Relaxed structures: PbSi2C3

In PbSi2C3, every Si atom was replaced by Ge or Sn. Each began in the structure of PbSi2C3, and the atoms and the lattice relaxed within its symmetry.

PbGe2C3 (P3m1), relaxed in PBEsol (VASP):
{"group": "P3m1", "cell": {"a": 3.386, "c": 8.375}, "sites": [["C", "1a", 0, 0, 0.6904], ["C", "1b", "1/3", "2/3", 0.9992], ["C", "1c", "2/3", "1/3", 0.3055], ["Ge", "1b", "1/3", "2/3", 0.7629], ["Ge", "1c", "2/3", "1/3", 0.0747], ["Pb", "1a", 0, 0, 0.4173]]}

PbGe2C3 (P3m1), held on the lattice of PbSi2C3, relaxed in PBEsol (VASP):
{"group": "P3m1", "cell": {"a": 3.282, "c": 8.171}, "sites": [["C", "1a", 0, 0, 0.6905], ["C", "1b", "1/3", "2/3", 0.999], ["C", "1c", "2/3", "1/3", 0.3045], ["Ge", "1b", "1/3", "2/3", 0.7627], ["Ge", "1c", "2/3", "1/3", 0.0737], ["Pb", "1a", 0, 0, 0.4197]]}
